Relaxed structures: Fe3Ge

In Fe3Ge, one Fe atom in 24 was replaced by Ag or Cd. All runs used one cell of 32 atoms, in which the atoms and the lattice relaxed.

Ag substituting for Fe in Fe3Ge (Pm-3m), 1 in 24, spin-polarized, relaxed in PBEsol:
{"group": "P4/mmm", "cell": {"a": 7.196, "c": 7.226}, "sites": [["Ag", "1a", 0, 0, 0], ["Fe", "1b", 0, 0, 0.5], ["Fe", "1c", 0.5, 0.5, 0], ["Fe", "1d", 0.5, 0.5, 0.5], ["Fe", "2e", 0, 0.5, 0.5], ["Fe", "2f", 0, 0.5, 0], ["Fe", "8s", 0, 0.2591, 0.2543], ["Fe", "8t", 0.2516, 0.5, 0.2516], ["Ge", "4j", 0.2575, 0.2575, 0], ["Ge", "4k", 0.2502, 0.2502, 0.5]]}

Ag substituting for Fe in Fe3Ge (Pm-3m), 1 in 24, spin-polarized, relaxed in HSE06 (doubtful):
{"group": "P4/mmm", "cell": {"a": 7.446, "c": 7.511}, "sites": [["Ag", "1a", 0, 0, 0], ["Fe", "1b", 0, 0, 0.5], ["Fe", "1c", 0.5, 0.5, 0], ["Fe", "1d", 0.5, 0.5, 0.5], ["Fe", "2e", 0, 0.5, 0.5], ["Fe", "2f", 0, 0.5, 0], ["Fe", "8s", 0, 0.2546, 0.2549], ["Fe", "8t", 0.2513, 0.5, 0.2481], ["Ge", "4j", 0.2549, 0.2549, 0], ["Ge", "4k", 0.2518, 0.2518, 0.5]]}

Cd substituting for Fe in Fe3Ge (Pm-3m), 1 in 24, spin-polarized, relaxed in PBEsol:
{"group": "P4/mmm", "cell": {"a": 7.236, "c": 7.177}, "sites": [["Cd", "1a", 0, 0, 0], ["Fe", "1b", 0, 0, 0.5], ["Fe", "1c", 0.5, 0.5, 0], ["Fe", "1d", 0.5, 0.5, 0.5], ["Fe", "2e", 0, 0.5, 0.5], ["Fe", "2f", 0, 0.5, 0], ["Fe", "8s", 0, 0.2609, 0.2537], ["Fe", "8t", 0.2516, 0.5, 0.2534], ["Ge", "4j", 0.2616, 0.2616, 0], ["Ge", "4k", 0.2496, 0.2496, 0.5]]}

Cd substituting for Fe in Fe3Ge (Pm-3m), 1 in 24, spin-polarized, relaxed in HSE06 (doubtful):
{"group": "P4/mmm", "cell": {"a": 7.476, "c": 7.489}, "sites": [["Cd", "1a", 0, 0, 0], ["Fe", "1b", 0, 0, 0.5], ["Fe", "1c", 0.5, 0.5, 0], ["Fe", "1d", 0.5, 0.5, 0.5], ["Fe", "2e", 0, 0.5, 0.5], ["Fe", "2f", 0, 0.5, 0], ["Fe", "8s", 0, 0.2564, 0.2558], ["Fe", "8t", 0.2521, 0.5, 0.2486], ["Ge", "4j", 0.2587, 0.2587, 0], ["Ge", "4k", 0.2517, 0.2517, 0.5]]}
